Relaxed structures: Y2MnCoO6

Biaxial strain was applied to Y2MnCoO6 in the (11-20) plane. Positive strain is tensile. The atoms and the rest of the lattice relaxed, so that the only stress is the imposed one.

Y2MnCoO6 (P-6m2), -2% biaxial strain in the (11-20) plane, spin-polarized, not the ground state, relaxed in PBEsol (doubtful: the cells may differ in a second way, such as a distortion that only some of them made, so their differences needn't come from the stated change):
{"group": "Amm2", "cell": {"a": 11.049, "b": 3.617, "c": 5.952}, "sites": [["Co", "2a", 0, 0, 0.3854], ["Mn", "2b", 0.5, 0, 0.6656], ["O", "2a", 0, 0, 0.9323], ["O", "2b", 0.5, 0, 0.0096], ["O", "4c", 0.1617, 0, 0.3396], ["O", "4c", 0.3332, 0, 0.6633], ["Y", "4c", 0.2433, 0, 0.0007]]}

Y2MnCoO6 (P-6m2), -1% biaxial strain in the (11-20) plane, spin-polarized, not the ground state, relaxed in PBEsol (doubtful: the cells may differ in a second way, such as a distortion that only some of them made, so their differences needn't come from the stated change):
{"group": "Amm2", "cell": {"a": 11.162, "b": 3.583, "c": 6.013}, "sites": [["Co", "2a", 0, 0, 0.3842], ["Mn", "2b", 0.5, 0, 0.6667], ["O", "2a", 0, 0, 0.9338], ["O", "2b", 0.5, 0, 0.0067], ["O", "4c", 0.1613, 0, 0.3377], ["O", "4c", 0.334, 0, 0.6654], ["Y", "4c", 0.2437, 0, 0.0011]]}

Y2MnCoO6 (P-6m2), +1% biaxial strain in the (11-20) plane, spin-polarized, not the ground state, relaxed in PBEsol:
{"group": "Amm2", "cell": {"a": 11.387, "b": 3.469, "c": 6.134}, "sites": [["Co", "2a", 0, 0, 0.6671], ["Mn", "2b", 0.5, 0, 0.3325], ["O", "2a", 0, 0, 0.9977], ["O", "2b", 0.5, 0, 0.0026], ["O", "4c", 0.1622, 0, 0.6687], ["O", "4c", 0.3366, 0, 0.3316], ["Y", "4c", 0.2445, 0, 0.9998]]}

Y2MnCoO6 (P-6m2), +2% biaxial strain in the (11-20) plane, spin-polarized, not the ground state, relaxed in PBEsol:
{"group": "Amm2", "cell": {"a": 11.5, "b": 3.434, "c": 6.195}, "sites": [["Co", "2a", 0, 0, 0.6681], ["Mn", "2b", 0.5, 0, 0.3316], ["O", "2a", 0, 0, 0.9945], ["O", "2b", 0.5, 0, 0.0055], ["O", "4c", 0.1616, 0, 0.6705], ["O", "4c", 0.3373, 0, 0.33], ["Y", "4c", 0.2446, 0, 0.9996]]}

Y2MnCoO6 (P-6m2), +2% biaxial strain in the (11-20) plane, other dimensions held, spin-polarized, not the ground state, relaxed in PBEsol:
{"group": "Amm2", "cell": {"a": 11.5, "b": 3.507, "c": 6.195}, "sites": [["Co", "2a", 0, 0, 0.6674], ["Mn", "2b", 0.5, 0, 0.3327], ["O", "2a", 0, 0, 0.9967], ["O", "2b", 0.5, 0, 0.0029], ["O", "4c", 0.162, 0, 0.6684], ["O", "4c", 0.3368, 0, 0.3319], ["Y", "4c", 0.2446, 0, 0.9998]]}
